Relaxed structures: CaPd2Si2

In CaPd2Si2, one Si atom in 10 was replaced by Ge or As. All runs used one cell of 25 atoms, in which the atoms and the lattice relaxed.

Ge substituting for Si in CaPd2Si2 (I4/mmm), 1 in 10, relaxed in r2SCAN (VASP):
{"group": "I4", "cell": {"a": 9.404, "c": 9.916}, "sites": [["Ca", "2a", 0, 0, 0.8006], ["Ca", "8c", 0.0997, 0.7, 0.2999], ["Ge", "2a", 0, 0, 0.4158], ["Pd", "4b", 0, 0.5, 0.0503], ["Pd", "8c", 0.1002, 0.2014, 0.0487], ["Pd", "8c", 0.1013, 0.2037, 0.5534], ["Si", "2a", 0, 0, 0.1702], ["Si", "8c", 0.0999, 0.7002, 0.6799], ["Si", "8c", 0.1001, 0.6996, 0.9213]]}

Ge substituting for Si in CaPd2Si2 (I4/mmm), 1 in 10, relaxed in PBEsol (VASP):
{"group": "I4", "cell": {"a": 9.326, "c": 9.887}, "sites": [["Ca", "2a", 0, 0, 0.8006], ["Ca", "8c", 0.0998, 0.6998, 0.2999], ["Ge", "2a", 0, 0, 0.4156], ["Pd", "4b", 0, 0.5, 0.0503], ["Pd", "8c", 0.1003, 0.2015, 0.0487], ["Pd", "8c", 0.1011, 0.2032, 0.5534], ["Si", "2a", 0, 0, 0.1704], ["Si", "8c", 0.1, 0.7001, 0.6798], ["Si", "8c", 0.1002, 0.6995, 0.9214]]}

As substituting for Si in CaPd2Si2 (I4/mmm), 1 in 10, relaxed in r2SCAN (VASP):
{"group": "I4", "cell": {"a": 9.417, "c": 9.898}, "sites": [["As", "2a", 0, 0, 0.4072], ["Ca", "2a", 0, 0, 0.8008], ["Ca", "8c", 0.0995, 0.702, 0.3002], ["Pd", "4b", 0, 0.5, 0.0506], ["Pd", "8c", 0.1012, 0.2023, 0.0483], ["Pd", "8c", 0.1013, 0.2053, 0.555], ["Si", "2a", 0, 0, 0.1653], ["Si", "8c", 0.0994, 0.6993, 0.9219], ["Si", "8c", 0.0998, 0.6999, 0.6809]]}

As substituting for Si in CaPd2Si2 (I4/mmm), 1 in 10, relaxed in PBEsol (VASP):
{"group": "I4", "cell": {"a": 9.341, "c": 9.861}, "sites": [["As", "2a", 0, 0, 0.409], ["Ca", "2a", 0, 0, 0.8009], ["Ca", "8c", 0.0997, 0.7015, 0.3001], ["Pd", "4b", 0, 0.5, 0.0507], ["Pd", "8c", 0.101, 0.2039, 0.5542], ["Pd", "8c", 0.1012, 0.2023, 0.0485], ["Si", "2a", 0, 0, 0.166], ["Si", "8c", 0.0995, 0.6994, 0.9221], ["Si", "8c", 0.0997, 0.6998, 0.6807]]}
